Relaxed structures: TiIrPd2Si4

Biaxial strain was applied to TiIrPd2Si4 in the (001) plane. Positive strain is tensile. Indices refer to the conventional cell of the ordered crystal (Pm). The atoms and the rest of the lattice relaxed, so that the only stress is the imposed one.

TiIrPd2Si4 (Pm), -2% biaxial strain in the (001) plane, relaxed in PBEsol (VASP):
{"group": "Pm", "cell": {"a": 5.084, "b": 3.795, "c": 6.276, "beta": 113.59}, "sites": [["Ir", "1b", 0.3607, 0.5, 0.6794], ["Pd", "1a", 0.6306, 0, 0.3418], ["Pd", "1a", 0.7999, 0, 0.831], ["Si", "1a", 0.1389, 0, 0.4045], ["Si", "1a", 0.3097, 0, 0.895], ["Si", "1b", 0.7064, 0.5, 0.1052], ["Si", "1b", 0.8481, 0.5, 0.6059], ["Ti", "1b", 0.2057, 0.5, 0.1372]]}

TiIrPd2Si4 (Pm), -1% biaxial strain in the (001) plane, relaxed in PBEsol (VASP):
{"group": "Pm", "cell": {"a": 5.139, "b": 3.834, "c": 6.211, "beta": 113.94}, "sites": [["Ir", "1b", 0.6772, 0.5, 0.3182], ["Pd", "1a", 0.2935, 0, 0.6617], ["Pd", "1a", 0.9687, 0, 0.1699], ["Si", "1a", 0.4123, 0, 0.107], ["Si", "1a", 0.7373, 0, 0.5966], ["Si", "1b", 0.238, 0.5, 0.3926], ["Si", "1b", 0.6038, 0.5, 0.8938], ["Ti", "1b", 0.0691, 0.5, 0.8601]]}

TiIrPd2Si4 (Pm), +1% biaxial strain in the (001) plane, relaxed in PBEsol (VASP):
{"group": "Pm", "cell": {"a": 5.243, "b": 3.911, "c": 6.087, "beta": 114.24}, "sites": [["Ir", "1b", 0.6701, 0.5, 0.3155], ["Pd", "1a", 0.3016, 0, 0.6657], ["Pd", "1a", 0.9662, 0, 0.1703], ["Si", "1a", 0.4089, 0, 0.1106], ["Si", "1a", 0.7434, 0, 0.5988], ["Si", "1b", 0.2316, 0.5, 0.3902], ["Si", "1b", 0.6075, 0.5, 0.8915], ["Ti", "1b", 0.0708, 0.5, 0.8574]]}

TiIrPd2Si4 (Pm), +2% biaxial strain in the (001) plane, relaxed in PBEsol (VASP):
{"group": "Pm", "cell": {"a": 5.294, "b": 3.95, "c": 6.03, "beta": 114.49}, "sites": [["Ir", "1b", 0.6667, 0.5, 0.315], ["Pd", "1a", 0.3057, 0, 0.6669], ["Pd", "1a", 0.9638, 0, 0.1694], ["Si", "1a", 0.4073, 0, 0.1124], ["Si", "1a", 0.747, 0, 0.6], ["Si", "1b", 0.2282, 0.5, 0.3891], ["Si", "1b", 0.6092, 0.5, 0.8903], ["Ti", "1b", 0.0721, 0.5, 0.8568]]}

TiIrPd2Si4 (Pm), +2% biaxial strain in the (001) plane, other dimensions held, relaxed in PBEsol (VASP):
{"group": "Pm", "cell": {"a": 5.295, "b": 3.95, "c": 6.167, "beta": 114.48}, "sites": [["Ir", "1b", 0.6641, 0.5, 0.3127], ["Pd", "1a", 0.3081, 0, 0.6683], ["Pd", "1a", 0.9686, 0, 0.1752], ["Si", "1a", 0.4051, 0, 0.1089], ["Si", "1a", 0.7451, 0, 0.5917], ["Si", "1b", 0.2317, 0.5, 0.3925], ["Si", "1b", 0.609, 0.5, 0.8955], ["Ti", "1b", 0.0684, 0.5, 0.8551]]}
